Computed properties of BaScCuTe3 (P21/m)

The starting structure is a calculated one from the Open Quantum Materials Database.

How was it computed?
We optimised the atoms and lattice with plane-wave HSE06 in our DFT code, keeping the symmetry. We then ran r2SCAN+D3(BJ)-ATM+SOC (our DFT code) and the hybrid HISS+SOC (our DFT code) on the result. For comparison we relaxed it with r2SCAN (our DFT code).

Computing times, on virtual CPUs of a shared AMD EPYC server
Method | k-points | One run
HSE06 (our DFT code) | 3×6×3 | 1.9 min on 4 CPUs
r2SCAN (our DFT code) | 3×6×3 | 1.9 min on 1 CPU
r2SCAN+D3(BJ)-ATM+SOC (our DFT code) | 3×6×3 | 97 s on 4 CPUs
mBEEF (VASP) | 3×6×3 | not given
HISS+SOC (our DFT code) | 2×4×2 | 7.2 min on 6 CPUs
One run is the wall time to compute the 12-atom cell from scratch, at fixed geometry with those k-points, plus any analysis of its bands, orbitals and charges, which differs between methods. Semilocal runs correct the energies, forces and stresses of HISS+SOC (our DFT code) for a coarse k-mesh, and a single run's time leaves them out.

HISS is a doubly range-separated hybrid on PBE, with exact exchange only at middle range.

Where are the atoms?
The crystal is monoclinic, P21/m (No. 11), with a = 9.085 Å, b = 4.333 Å, c = 9.766 Å, β = 106.3°. Its sites are Sc 2e (0.175, 1/4, 0.656); Cu 2e (0.575, 1/4, 0.083); Te 2e (0.614, 1/4, 0.366), 2e (0.271, 1/4, 0.964), 2e (0.046, 1/4, 0.343); Ba 2e (0.303, 3/4, 0.248). Sc has 6 Te at 2.89 to 2.96 Å.

What is known of its stability?
At 0 K, PBEsol in our DFT code finds no imaginary vibration at the zone centre.

What does the calculation predict?
Property | HSE06 | r2SCAN | r2SCAN+D3(BJ)-ATM+SOC | HISS+SOC
Band gap (eV) | 0.89 | 0.37 | 0.32 | 0.96
Formation energy (eV/atom) | −1.386 | −1.358 | n/a | n/a
Volume per atom (Å³) | 30.75 | 30.87 | n/a | n/a
Harmonic-mean electron mass (m_e) | n/a | 0.552 | n/a | 0.447
Harmonic-mean hole mass (m_e) | n/a | 0.47 | n/a | 0.35

PBEsol in our DFT code disagrees on the band gap, giving 0.05 eV.